Relaxed structures: CdSnO3

In CdSnO3, every Cd atom was replaced by Mg, Cu or Pb. Each began in the structure of CdSnO3, and the atoms and the lattice relaxed within its symmetry.

CdSnO3 (Pnma), relaxed in PBEsol:
{"group": "Pnma", "cell": {"a": 5.595, "b": 7.914, "c": 5.476}, "sites": [["Cd", "4c", 0.0471, 0.25, 0.4879], ["O", "4c", 0.0541, 0.75, 0.1157], ["O", "8d", 0.1966, 0.5624, 0.6931], ["Sn", "4a", 0, 0, 0]]}

MgSnO3 (Pnma), unstable to distortion according to a learned potential, relaxed in PBEsol:
{"group": "Pnma", "cell": {"a": 5.409, "b": 7.738, "c": 5.275}, "sites": [["Mg", "4c", 0.0441, 0.25, 0.5], ["O", "4c", 0.0855, 0.75, 0.1346], ["O", "8d", 0.1769, 0.5714, 0.6715], ["Sn", "4a", 0, 0, 0]]}

CuSnO3 (Pnma), spin-polarized, unstable to distortion according to a learned potential, relaxed in r2SCAN:
{"group": "Pnma", "cell": {"a": 5.385, "b": 7.525, "c": 5.419}, "sites": [["Cu", "4c", 0.0113, 0.25, 0.5025], ["O", "4c", 0.0843, 0.75, 0.1219], ["O", "8d", 0.1669, 0.5651, 0.6646], ["Sn", "4a", 0, 0, 0]]}

CuSnO3 (Pnma), spin-polarized, unstable to distortion according to a learned potential, relaxed in HSE06:
{"group": "Pnma", "cell": {"a": 5.374, "b": 7.56, "c": 5.397}, "sites": [["Cu", "4c", 0.0085, 0.25, 0.5015], ["O", "4c", 0.0827, 0.75, 0.1207], ["O", "8d", 0.1688, 0.5657, 0.666], ["Sn", "4a", 0, 0, 0]]}

PbSnO3 (Pnma), relaxed in PBEsol:
{"group": "Pnma", "cell": {"a": 5.757, "b": 8.127, "c": 5.761}, "sites": [["O", "4c", 0.0113, 0.75, 0.0693], ["O", "8d", 0.2195, 0.5372, 0.7187], ["Pb", "4c", 0.0219, 0.25, 0.4931], ["Sn", "4a", 0, 0, 0]]}

MgSnO3 (Pnma), held on the lattice of CdSnO3, relaxed in PBEsol:
{"group": "Pnma", "cell": {"a": 5.595, "b": 7.914, "c": 5.476}, "sites": [["Mg", "4c", 0.0321, 0.25, 0.5055], ["O", "4c", 0.0823, 0.75, 0.1284], ["O", "8d", 0.1782, 0.5669, 0.6727], ["Sn", "4a", 0, 0, 0]]}

MgSnO3 (Pnma), held on the lattice of CdSnO3, relaxed in r2SCAN:
{"group": "Pnma", "cell": {"a": 5.6, "b": 7.905, "c": 5.475}, "sites": [["Mg", "4c", 0.0292, 0.25, 0.5056], ["O", "4c", 0.0791, 0.75, 0.1277], ["O", "8d", 0.179, 0.5662, 0.6733], ["Sn", "4a", 0, 0, 0]]}

MgSnO3 (Pnma), held on the lattice of CdSnO3, relaxed in HSE06:
{"group": "Pnma", "cell": {"a": 5.585, "b": 7.902, "c": 5.469}, "sites": [["Mg", "4c", 0.0266, 0.25, 0.506], ["O", "4c", 0.0774, 0.75, 0.1264], ["O", "8d", 0.1794, 0.5657, 0.6738], ["Sn", "4a", 0, 0, 0]]}
